Relaxed structures: CuBiSCl2

One point defect at a time was put into CuBiSCl2: Bi-on-S antisite; Bi vacancy; S interstitial. The perfect cell has 30 atoms. Its lattice was held, and the atoms relaxed.

CuBiSCl2 (Cmcm), relaxed in PBE+D3(BJ) (Quantum ESPRESSO):
{"group": "Cmcm", "cell": {"a": 4.016, "b": 12.519, "c": 8.443}, "sites": [["Bi", "4c", 0, 0.2906, 0.75], ["Cl", "8f", 0, 0.3531, 0.0642], ["Cu", "4a", 0, 0, 0], ["S", "4c", 0, 0.0647, 0.25]]}

CuBiSCl2 (Cmcm), relaxed in LDA (CP2K):
{"group": "Cmcm", "cell": {"a": 3.959, "b": 12.226, "c": 8.409}, "sites": [["Bi", "4c", 0, 0.2875, 0.75], ["Cl", "8f", 0, 0.358, 0.0635], ["Cu", "4a", 0, 0, 0], ["S", "4c", 0, 0.0642, 0.25]]}

A neutral Bi-on-S antisite in CuBiSCl2 (Cmcm), 30-atom cell, relaxed in PBE+D3(BJ) (Quantum ESPRESSO):
{"group": "Amm2", "cell": {"a": 8.443, "b": 12.048, "c": 12.519}, "sites": [["Bi", "2a", 0, 0, 0.0456], ["Bi", "2a", 0, 0, 0.3465], ["Bi", "2b", 0.5, 0, 0.6396], ["Bi", "4d", 0, 0.1605, 0.5316], ["Bi", "4e", 0.5, 0.1703, 0.1208], ["Cl", "4c", 0.1852, 0, 0.6918], ["Cl", "4c", 0.3139, 0, 0.9885], ["Cl", "8f", 0.1915, 0.1803, 0.1857], ["Cl", "8f", 0.318, 0.1615, 0.4801], ["Cu", "4c", 0.3199, 0, 0.3797], ["Cu", "8f", 0.2357, 0.1694, 0.8181], ["S", "2b", 0.5, 0, 0.2557], ["S", "4d", 0, 0.1637, 0.9003], ["S", "4e", 0.5, 0.168, 0.7758]]}

A neutral Bi-on-S antisite in CuBiSCl2 (Cmcm), 30-atom cell, relaxed in LDA (CP2K):
{"group": "Amm2", "cell": {"a": 8.409, "b": 11.878, "c": 12.226}, "sites": [["Bi", "2a", 0, 0, 0.0486], ["Bi", "2a", 0, 0, 0.3481], ["Bi", "2b", 0.5, 0, 0.6359], ["Bi", "4d", 0, 0.1616, 0.533], ["Bi", "4e", 0.5, 0.1698, 0.1197], ["Cl", "4c", 0.1857, 0, 0.6949], ["Cl", "4c", 0.3132, 0, 0.9851], ["Cl", "8f", 0.1916, 0.1825, 0.1892], ["Cl", "8f", 0.3174, 0.1633, 0.4761], ["Cu", "4c", 0.3175, 0, 0.3805], ["Cu", "8f", 0.2363, 0.1673, 0.8174], ["S", "2b", 0.5, 0, 0.2575], ["S", "4d", 0, 0.1627, 0.8991], ["S", "4e", 0.5, 0.1667, 0.7771]]}

A neutral S interstitial in CuBiSCl2 (Cmcm), 30-atom cell, relaxed in PBE+D3(BJ) (Quantum ESPRESSO):
31
Lattice="0 0 -8.4428 6.0239 -6.2595 0 -6.0239 -6.2595 0" pbc="T T T"
Cu 5.879 -6.28 -8.377
Cl -0.2 -8.328 -7.931
Cl -4.003 -8.102 -7.893
Cl 4.076 -8.067 -7.919
S 1.172 -5.893 -6.913
Bi -0.089 -3.626 -6.466
S -2.099 -5.4 -6.37
S 0.09 -11.659 -6.293
Bi 2.008 -9.806 -6.333
Bi -1.921 -9.889 -6.201
S 2.84 -5.896 -5.751
Cl -4.037 -8.105 -4.771
Cl -0.063 -8.069 -4.746
Cl -1.809 -2.068 -4.733
Cu -1.838 -6.273 -4.285
Cu -5.773 -6.198 -4.184
Cl 0.108 -4.523 -3.835
Cu 1.986 -5.819 -3.748
Cl -4.04 -4.38 -3.683
Cl 4.111 -4.323 -3.476
Bi -0.026 -8.911 -2.096
S 2.005 -7.204 -2.11
S -1.997 -7.013 -2.129
Bi -1.985 -2.647 -2.124
Bi 2.007 -2.504 -2.111
S -0.012 -0.752 -2.093
Cl -0.101 -4.323 -0.745
Cu 2.03 -5.82 -0.472
Cl -3.993 -4.381 -0.539
Cl 3.904 -4.52 -0.387
Cu -2.244 -6.195 -0.039

A neutral S interstitial in CuBiSCl2 (Cmcm), 30-atom cell, relaxed in LDA (CP2K):
31
Lattice="0 0 -8.409 5.9391 -6.1129 0 -5.9391 -6.1129 0" pbc="T T T"
Cu 5.722 -6.126 -8.339
Cl -0.249 -8.104 -7.911
Cl -3.931 -7.852 -7.864
Cl 4.056 -7.841 -7.89
S 1.157 -5.826 -6.885
Bi -0.066 -3.56 -6.446
S 0.097 -11.39 -6.272
Bi 1.981 -9.532 -6.302
S -2.076 -5.28 -6.342
Bi -1.914 -9.668 -6.168
S 2.803 -5.823 -5.73
Cl -3.985 -7.853 -4.748
Cl -0.097 -7.84 -4.723
Cl -1.719 -1.981 -4.703
Cu -1.774 -6.131 -4.273
Cu -5.627 -6.08 -4.185
Cl 0.105 -4.454 -3.819
Cu 2.001 -5.643 -3.733
Cl -3.985 -4.307 -3.674
Cl 4.03 -4.275 -3.458
Bi -0.024 -8.712 -2.086
S 1.981 -7.011 -2.104
S -1.968 -6.813 -2.12
Bi -1.953 -2.597 -2.12
Bi 1.981 -2.451 -2.101
S -0.008 -0.698 -2.081
Cl -0.07 -4.275 -0.747
Cu 1.957 -5.645 -0.473
Cl -3.927 -4.303 -0.529
Cl 3.853 -4.454 -0.386
Cu -2.311 -6.07 -0.025
